Relaxed structures: TiSn3S7Se

In TiSn3S7Se, every Ti atom was replaced by Ta or Pt. Each began in the structure of TiSn3S7Se, and the atoms and the lattice relaxed within its symmetry.

TiSn3S7Se (P3m1), relaxed in r2SCAN+rVV10 (VASP):
{"group": "P3m1", "cell": {"a": 3.629, "c": 23.86}, "sites": [["S", "1a", 0, 0, 0.3706], ["S", "1b", "1/3", "2/3", 0.0118], ["S", "1b", "1/3", "2/3", 0.2469], ["S", "1b", "1/3", "2/3", 0.4983], ["S", "1b", "1/3", "2/3", 0.7497], ["S", "1c", "2/3", "1/3", 0.1221], ["S", "1c", "2/3", "1/3", 0.622], ["Se", "1a", 0, 0, 0.8804], ["Sn", "1a", 0, 0, 0.5602], ["Sn", "1c", "2/3", "1/3", 0.3088], ["Sn", "1c", "2/3", "1/3", 0.8119], ["Ti", "1a", 0, 0, 0.0671]]}

TaSn3S7Se (P3m1), relaxed in rev-vdW-DF2 (VASP):
{"group": "P3m1", "cell": {"a": 3.623, "c": 23.857}, "sites": [["S", "1a", 0, 0, 0.3736], ["S", "1b", "1/3", "2/3", 0.0072], ["S", "1b", "1/3", "2/3", 0.2474], ["S", "1b", "1/3", "2/3", 0.4971], ["S", "1b", "1/3", "2/3", 0.7469], ["S", "1c", "2/3", "1/3", 0.1264], ["S", "1c", "2/3", "1/3", 0.6233], ["Se", "1a", 0, 0, 0.8802], ["Sn", "1a", 0, 0, 0.5603], ["Sn", "1c", "2/3", "1/3", 0.3106], ["Sn", "1c", "2/3", "1/3", 0.8103], ["Ta", "1a", 0, 0, 0.0668]]}

PtSn3S7Se (P3m1), relaxed in rev-vdW-DF2 (VASP):
{"group": "P3m1", "cell": {"a": 3.673, "c": 23.031}, "sites": [["Pt", "1a", 0, 0, 0.0684], ["S", "1a", 0, 0, 0.3683], ["S", "1b", "1/3", "2/3", 0.0171], ["S", "1b", "1/3", "2/3", 0.239], ["S", "1b", "1/3", "2/3", 0.4949], ["S", "1b", "1/3", "2/3", 0.7512], ["S", "1c", "2/3", "1/3", 0.1193], ["S", "1c", "2/3", "1/3", 0.6242], ["Se", "1a", 0, 0, 0.8879], ["Sn", "1a", 0, 0, 0.5597], ["Sn", "1c", "2/3", "1/3", 0.3038], ["Sn", "1c", "2/3", "1/3", 0.8162]]}
